Crystal record: HfCo6Ge6 (P6/mmm)

The starting structure is Materials Project mp-1103545.

VASP relaxed the atoms and the lattice in PBE, with PBE PAW potentials (Co, Ge_d, Hf_pv), a 520 eV cutoff, Gaussian smearing of 0.1 eV and 6×6×4 k-points along the computed cell's own vectors. The spins are collinear and spin–orbit coupling is left out, so no moment has an orbital part. An atom's moment is the part within a sphere round it, so the atoms' moments needn't add up to the cell's.

Computing times, on virtual CPUs of a shared Intel Xeon server
Method | k-points | Work | Runs | Total CPU time
PBE (VASP) | 6×6×4 | 1 cell of 13 atoms, relaxed | 5 | 4.9 h
A total includes any relaxation, mostly from another method's geometry, and further runs for band edges, spin states, other properties or references, whose cells and meshes can differ.

A machine-learned potential finds that the relaxed structure, once disturbed, distorts and gains about 7 meV per atom or more. The PBE formation energy is against the pure elements, each relaxed by the same method, and has no fitted corrections. In a test on known compounds, such values lay typically 0.05 eV per atom from measured enthalpies, and over 0.18 in one case of ten. It doesn't show whether the crystal is stable against other compounds.

The crystal is hexagonal (P6/mmm). Its 13-atom cell in POSCAR format:
HfCo6Ge6
1.0
5.0544 0 0
-2.5272 4.3773 0
0 0 7.7707
Co Ge Hf
6 6 1
Direct
0.5 0.5 0.7507
0.5 0 0.7507
0 0.5 0.7507
0.5 0.5 0.2493
0.5 0 0.2493
0 0.5 0.2493
0.6667 0.3333 0
0.3333 0.6667 0
0.6667 0.3333 0.5
0.3333 0.6667 0.5
0 0 0.6603
0 0 0.3397
0 0 0

Spin moments in μB, in the same order of atoms:
PBE: 0.00 0.00 0.00 0.00 0.00 0.00 0.00 0.00 0.00 0.00 0.00 0.00 0.00

Net spin moment of the 13-atom cell: PBE gives 0.00 μB
Formation energy: PBE gives −0.305 eV/atom
Volume: PBE gives 13.22 Å³ per atom

In PBE the state given has no atom with a moment of 0.1 μB or more, and no gap or one of under 0.1 eV. Its spins started with sizes of 2.5 μB on Co. The crystal was first relaxed from a start with parallel spins, and two other patterns of signs were then tried at that geometry. Both ended with much the same moments as the first. An order that wasn't tried may lie lower. The relaxation kept the symmetry of the atoms and their starting spins. Any distortions of under 0.02 Å were then averaged out.